Relaxed structures: K2CoS2

In K2CoS2, one K atom in 12 was replaced by Rb or Sr. All runs used one cell of 30 atoms, in which the atoms and the lattice relaxed.

K2CoS2 (Ibam), spin-polarized, not the ground state, relaxed in HSE06:
{"group": "Ibam", "cell": {"a": 6.777, "b": 12.638, "c": 6.187}, "sites": [["Co", "4b", 0, 0.5, 0.25], ["K", "8j", 0.1623, 0.1467, 0.5], ["S", "8j", 0.1862, 0.399, 0.5]]}

K2CoS2 (Ibam), spin-polarized, not the ground state, relaxed in PBEsol:
{"group": "Ibam", "cell": {"a": 6.69, "b": 12.488, "c": 5.805}, "sites": [["Co", "4b", 0, 0.5, 0.25], ["K", "8j", 0.1658, 0.1464, 0.5], ["S", "8j", 0.1821, 0.4008, 0.5]]}

K2CoS2 (Ibam), spin-polarized, not the ground state, relaxed in r2SCAN:
{"group": "Ibam", "cell": {"a": 6.711, "b": 12.653, "c": 6.078}, "sites": [["Co", "4b", 0, 0.5, 0.25], ["K", "8j", 0.1652, 0.1464, 0.5], ["S", "8j", 0.1846, 0.3988, 0.5]]}

K2CoS2 (Ibam), spin-polarized, not the ground state, relaxed in HISS:
{"group": "Ibam", "cell": {"a": 6.768, "b": 12.579, "c": 6.183}, "sites": [["Co", "4a", 0, 0, 0.25], ["K", "8j", 0.1604, 0.3529, 0], ["S", "8j", 0.187, 0.101, 0]]}

Rb substituting for K in K2CoS2 (Ibam), 1 in 12, spin-polarized, not the ground state, relaxed in HSE06:
30
Lattice="3.3949 6.3392 3.0977 3.4042 -6.3443 3.0981 6.8009 -0.0047 -12.3939" pbc="T T T"
Co 6.815 -0.023 -10.841
K 9.106 -1.875 -9.309
S 8.124 1.18 -9.281
Co 6.791 -0.022 -7.739
K 7.888 -4.521 -6.197
Rb 11.259 -1.919 -6.205
S 7.987 -1.322 -6.174
S 5.538 1.293 -6.209
S 12.378 1.292 -6.185
K 9.087 1.845 -6.191
S 8.922 5.057 -6.193
Co 6.77 0.004 -4.643
K 5.697 -4.461 -3.106
K 9.072 -1.857 -3.087
S 5.511 -1.259 -3.085
S 8.055 1.277 -3.109
K 4.5 1.876 -3.097
K 7.9 4.474 -3.098
Co 6.795 0.012 -1.552
S 4.675 -5.052 -0.002
K 4.513 -1.85 0
S 1.275 -1.28 -0.009
S 8.07 -1.266 -0.013
S 5.547 1.295 -0.001
K 2.306 1.856 0
K 5.687 4.491 -0.005
Co 6.815 0.012 1.538
S 5.565 -1.271 3.079
K 4.534 1.859 3.097
Co 6.815 0.004 4.646

Rb substituting for K in K2CoS2 (Ibam), 1 in 12, spin-polarized, not the ground state, relaxed in PBEsol:
30
Lattice="3.3442 6.2582 2.9059 3.3699 -6.2724 2.9069 6.7152 -0.0128 -11.6268" pbc="T T T"
Co 6.727 -0.03 -10.171
K 8.949 -1.868 -8.724
S 8.003 1.134 -8.712
Co 6.713 -0.019 -7.261
K 7.822 -4.487 -5.813
Rb 11.116 -1.921 -5.825
S 7.859 -1.295 -5.794
S 12.243 1.228 -5.802
S 5.513 1.257 -5.822
K 8.949 1.813 -5.808
S 8.83 5.015 -5.805
Co 6.696 -0.002 -4.35
K 5.612 -4.411 -2.912
K 8.938 -1.834 -2.899
S 5.469 -1.225 -2.894
S 7.934 1.232 -2.911
K 4.473 1.842 -2.909
K 7.821 4.42 -2.903
Co 6.712 0.002 -1.45
S 4.595 -5.019 -0.002
K 4.472 -1.831 0.003
S 1.223 -1.254 -0.007
S 7.949 -1.235 -0.012
S 5.499 1.25 -0.003
K 2.253 1.823 0
K 5.581 4.438 -0.007
Co 6.73 0.005 1.429
S 5.529 -1.242 2.884
K 4.503 1.818 2.91
Co 6.729 -0.009 4.362

Rb substituting for K in K2CoS2 (Ibam), 1 in 12, spin-polarized, not the ground state, relaxed in r2SCAN:
30
Lattice="3.3384 6.3302 3.0542 3.3762 -6.3521 3.0575 6.7171 -0.0173 -12.2264" pbc="T T T"
Co 6.732 -0.037 -10.691
K 8.97 -1.888 -9.179
S 8.024 1.145 -9.155
Co 6.709 -0.035 -7.634
K 7.83 -4.55 -6.111
Rb 11.129 -1.961 -6.126
S 7.858 -1.344 -6.089
S 5.501 1.29 -6.124
S 12.251 1.267 -6.1
K 8.954 1.832 -6.106
S 8.801 5.054 -6.107
Co 6.687 -0.009 -4.577
K 5.618 -4.463 -3.063
S 7.959 1.242 -3.067
K 4.467 1.857 -3.057
K 7.807 4.449 -3.055
K 8.942 -1.862 -3.047
S 5.442 -1.251 -3.044
Co 6.711 -0.002 -1.535
S 4.632 -5.078 -0.001
K 4.481 -1.868 0
S 1.231 -1.288 -0.01
S 7.945 -1.287 -0.014
S 5.505 1.29 -0.003
K 2.255 1.858 0
K 5.581 4.491 -0.009
Co 6.731 -0.001 1.516
S 5.494 -1.264 3.032
K 4.499 1.837 3.056
Co 6.729 -0.014 4.578

Rb substituting for K in K2CoS2 (Ibam), 1 in 12, spin-polarized, not the ground state, relaxed in HISS:
30
Lattice="3.39 6.3096 3.0948 3.3994 -6.3151 3.0959 6.7908 -0.0041 -12.3833" pbc="T T T"
Co 6.804 -0.022 -10.832
K 9.108 -1.87 -9.3
S 8.118 1.177 -9.273
Co 6.781 -0.023 -7.734
K 7.865 -4.493 -6.192
Rb 11.236 -1.912 -6.2
S 7.983 -1.315 -6.168
S 5.523 1.287 -6.204
S 12.353 1.287 -6.179
K 9.089 1.84 -6.186
S 8.902 5.033 -6.189
Co 6.76 0.005 -4.639
K 5.702 -4.435 -3.102
K 9.073 -1.854 -3.085
S 5.497 -1.254 -3.082
S 8.048 1.272 -3.106
K 4.48 1.873 -3.094
K 7.876 4.45 -3.096
Co 6.785 0.011 -1.55
S 4.674 -5.028 -0.002
K 4.493 -1.846 0
S 1.278 -1.276 -0.009
S 8.065 -1.259 -0.013
S 5.532 1.288 -0.001
K 2.315 1.852 0.001
K 5.69 4.465 -0.004
Co 6.805 0.012 1.538
S 5.551 -1.267 3.078
K 4.514 1.854 3.095
Co 6.805 0.004 4.642

Sr substituting for K in K2CoS2 (Ibam), 1 in 12, spin-polarized, not the ground state, relaxed in HSE06:
30
Lattice="3.3186 6.2987 3.0464 3.3533 -6.3316 3.0777 6.731 0.0103 -12.3153" pbc="T T T"
Co 6.802 0.255 -10.695
K 8.856 -1.888 -9.332
S 7.912 1.618 -9.174
Co 6.747 0.073 -7.819
S 12.069 1.238 -6.262
K 7.827 -4.414 -6.185
S 8.187 -1.195 -6.25
S 5.481 1.202 -6.163
S 8.757 5.051 -6.218
Sr 11.38 -1.66 -6.054
K 8.955 1.916 -6.128
Co 6.794 -0.059 -4.68
S 5.525 -1.378 -3.153
K 5.634 -4.551 -3.077
S 7.947 1.229 -3.063
K 4.475 1.766 -3.112
K 7.769 4.438 -3.139
K 8.929 -1.952 -3.046
Co 6.687 -0.087 -1.552
S 4.636 -5.081 -0.029
K 4.376 -1.923 -0.014
S 7.889 -1.386 0.022
S 1.121 -1.327 -0.017
S 5.401 1.172 -0.015
K 2.249 1.847 -0.024
K 5.587 4.374 -0.013
Co 6.647 -0.084 1.559
K 4.366 1.784 3.05
S 5.34 -1.33 3.134
Co 6.699 0.012 4.582

Sr substituting for K in K2CoS2 (Ibam), 1 in 12, spin-polarized, not the ground state, relaxed in PBEsol:
30
Lattice="3.2997 6.2209 2.8866 3.3202 -6.2377 2.899 6.6341 0.0008 -11.5869" pbc="T T T"
Co 6.647 0.137 -10.032
K 8.775 -1.903 -8.772
S 7.78 1.496 -8.677
Co 6.691 0.049 -7.265
S 8.103 -1.152 -5.858
K 7.725 -4.333 -5.762
Sr 11.227 -1.668 -5.784
S 5.429 1.18 -5.795
S 11.964 1.17 -5.814
S 8.72 5.002 -5.812
K 8.848 1.881 -5.744
Co 6.697 -0.034 -4.408
K 5.549 -4.472 -2.895
K 8.803 -1.881 -2.858
S 5.505 -1.319 -2.944
S 7.836 1.202 -2.878
K 4.454 1.757 -2.911
K 7.694 4.395 -2.912
Co 6.628 -0.042 -1.423
S 4.562 -5.006 -0.034
K 4.401 -1.867 -0.024
S 1.026 -1.278 0.012
S 7.802 -1.32 0.043
S 5.386 1.176 0.01
K 2.215 1.794 -0.047
K 5.514 4.341 0.025
Co 6.594 -0.052 1.488
S 5.293 -1.287 2.937
K 4.324 1.75 2.88
Co 6.618 0.044 4.231

Sr substituting for K in K2CoS2 (Ibam), 1 in 12, spin-polarized, not the ground state, relaxed in r2SCAN:
30
Lattice="3.3069 6.2988 3.0029 3.3252 -6.3208 3.0292 6.667 0.0144 -12.1045" pbc="T T T"
Co 6.7 0.224 -10.479
K 8.796 -1.875 -9.159
S 7.852 1.585 -9.061
Co 6.66 0.019 -7.708
S 8.124 -1.199 -6.136
S 5.449 1.203 -6.065
S 11.996 1.244 -6.093
S 8.703 5.044 -6.148
K 7.741 -4.39 -6.019
Sr 11.212 -1.684 -6.031
K 8.842 1.894 -6.028
Co 6.743 -0.033 -4.612
S 5.491 -1.36 -3.086
K 4.465 1.77 -3.059
K 7.735 4.453 -3.064
K 5.565 -4.54 -3.009
K 8.823 -1.933 -2.982
S 7.881 1.244 -3.011
Co 6.645 -0.066 -1.521
S 4.566 -5.061 -0.006
K 4.396 -1.889 -0.017
S 7.824 -1.364 0.039
S 1.126 -1.28 0.024
S 5.389 1.197 0.002
K 2.249 1.837 -0.041
K 5.548 4.398 0
Co 6.612 -0.057 1.547
K 4.384 1.811 3.003
S 5.317 -1.322 3.106
Co 6.653 0.016 4.53

Sr substituting for K in K2CoS2 (Ibam), 1 in 12, spin-polarized, not the ground state, relaxed in HISS:
30
Lattice="3.3085 6.2724 3.0503 3.3451 -6.3065 3.0822 6.7168 0.0097 -12.337" pbc="T T T"
Co 6.791 0.26 -10.727
K 8.837 -1.879 -9.363
S 7.897 1.621 -9.17
Co 6.738 0.069 -7.804
S 8.171 -1.191 -6.256
S 12.031 1.239 -6.294
K 7.821 -4.399 -6.207
S 5.462 1.199 -6.163
S 8.735 5.031 -6.215
Sr 11.36 -1.652 -6.05
K 8.945 1.918 -6.132
Co 6.777 -0.059 -4.674
S 5.505 -1.378 -3.16
K 5.636 -4.531 -3.086
S 7.94 1.22 -3.065
K 4.45 1.762 -3.114
K 7.736 4.411 -3.142
K 8.922 -1.95 -3.046
Co 6.67 -0.09 -1.558
S 4.633 -5.065 -0.04
K 4.346 -1.925 -0.02
S 7.876 -1.384 0.015
S 1.116 -1.328 -0.031
S 5.377 1.164 -0.024
K 2.239 1.844 -0.022
K 5.58 4.347 -0.019
Co 6.626 -0.088 1.545
S 5.319 -1.324 3.128
K 4.34 1.778 3.05
Co 6.681 0.013 4.575
